Relaxed structures: H4CrO2Cl2

In H4CrO2Cl2, one O atom in 6 was replaced by F or S. All runs used one cell of 27 atoms, in which the atoms and the lattice relaxed.

H4CrO2Cl2 (C2/m), spin-polarized, not the ground state, relaxed in PBEsol:
{"group": "C2/m", "cell": {"a": 7.746, "b": 8.318, "c": 3.827, "beta": 108.25}, "sites": [["Cl", "4i", 0.2418, 0, 0.5555], ["Cr", "2a", 0, 0, 0], ["H", "8j", 0.0914, 0.3096, 0.1726], ["O", "4g", 0, 0.2395, 0]]}

H4CrO2Cl2 (C2/m), spin-polarized, not the ground state, relaxed in r2SCAN:
{"group": "C2/m", "cell": {"a": 7.557, "b": 8.442, "c": 3.818, "beta": 104.73}, "sites": [["Cl", "4i", 0.2474, 0, 0.5328], ["Cr", "2a", 0, 0, 0], ["H", "8j", 0.0854, 0.3069, 0.1696], ["O", "4g", 0, 0.2392, 0]]}

F substituting for O in H4CrO2Cl2 (C2/m), 1 in 6, spin-polarized, not the ground state, relaxed in PBEsol (doubtful: the cell's symmetry or starting geometry may have kept it from a lower structure):
27
Lattice="-7.3902 0 -3.3863 -1.9317 -4.068 -7.3175 1.9317 -4.068 7.3175" pbc="T T T"
Cl -8.277 -4.282 -7.913
H -7.202 -5.204 -7.461
H -5.228 -5.204 -6.81
Cl -4.153 -4.282 -6.359
H -3.8 -1.517 -3.925
H -3.903 -6.678 -3.695
O -7.286 -2.052 -3.71
O -3.036 -2.097 -3.663
Cr -3.128 -4.106 -3.315
H -6.594 -2.61 -3.259
H -2.332 -1.488 -3.316
O -3.212 -6.12 -3.244
H -2.421 -6.706 -3.098
H -6.697 -5.585 -3.029
Cl -5.366 -4.022 -2.431
Cl -2.104 -4.034 -0.878
H -0.687 -2.638 -0.47
H -0.775 -5.556 -0.252
H -5.027 -6.713 -0.092
O -0.071 -6.165 0.095
O -4.283 -6.129 0.182
Cr -4.283 -4.07 0.182
F -4.283 -1.838 0.182
H -3.539 -6.713 0.456
Cl -3.2 -4.022 2.795
Cr -5.437 -4.106 3.679
Cl 0.928 -4.034 4.627

S substituting for O in H4CrO2Cl2 (C2/m), 1 in 6, spin-polarized, not the ground state, relaxed in PBEsol (doubtful: the cell's symmetry or starting geometry may have kept it from a lower structure):
27
Lattice="-7.2897 0 -2.0132 -1.0692 -4.3082 -6.1581 1.0692 -4.3082 6.1581" pbc="T T T"
Cl -3.222 -4.105 -5.585
H -6.624 -5.656 -5.275
H -6.379 -2.77 -5.338
Cl -0.633 -4.105 -3.297
H -2.001 -6.872 -2.865
O -2.812 -6.312 -2.877
H -3.585 -6.917 -2.748
Cr -2.87 -4.295 -2.665
H -2.062 -1.76 -2.706
O -2.846 -2.305 -2.443
H -3.639 -1.707 -2.439
O -7.23 -6.613 -2.294
H -6.437 -6.015 -2.298
Cl -5.156 -4.363 -2.166
H -6.491 -2.609 -1.989
H -0.725 -6.069 -0.017
Cl -2.22 -4.465 0.139
H -0.785 -2.564 0.142
O 0.026 -2.004 0.153
H -3.452 -1.348 0.538
H -3.697 -7.078 0.601
O -4.503 -6.509 0.711
Cr -4.503 -4.534 0.711
S -4.503 -2.222 0.711
Cl 0.503 -4.465 3.295
Cl -3.851 -4.363 3.588
Cr -6.137 -4.295 4.086

S substituting for O in H4CrO2Cl2 (C2/m), 1 in 6, spin-polarized, not the ground state, relaxed in r2SCAN (doubtful: the cell's symmetry or starting geometry may have kept it from a lower structure):
27
Lattice="-7.4126 0 -1.8103 -0.9695 -4.4034 -5.9638 0.9695 -4.4034 5.9638" pbc="T T T"
Cl -3.187 -4.194 -5.48
H -6.609 -5.822 -4.96
H -6.372 -2.816 -5.04
Cl -0.577 -4.194 -3.075
H -2.013 -6.973 -2.752
O -2.815 -6.429 -2.774
H -3.57 -7.021 -2.607
Cr -2.881 -4.383 -2.563
H -2.114 -1.819 -2.632
O -2.873 -2.363 -2.36
H -3.654 -1.779 -2.31
H -6.553 -6.183 -2.092
Cl -5.208 -4.459 -2.103
O -7.333 -6.766 -2.042
H -6.637 -2.618 -1.794
H -0.68 -6.223 0.041
H -0.781 -2.57 0.16
O 0.021 -2.026 0.183
Cl -2.297 -4.59 0.253
H -3.834 -7.22 0.638
H -3.598 -1.418 0.559
O -4.619 -6.658 0.781
Cr -4.619 -4.655 0.781
S -4.619 -2.278 0.781
Cl 0.473 -4.59 3.119
Cl -4.029 -4.459 3.665
Cr -6.356 -4.383 4.125
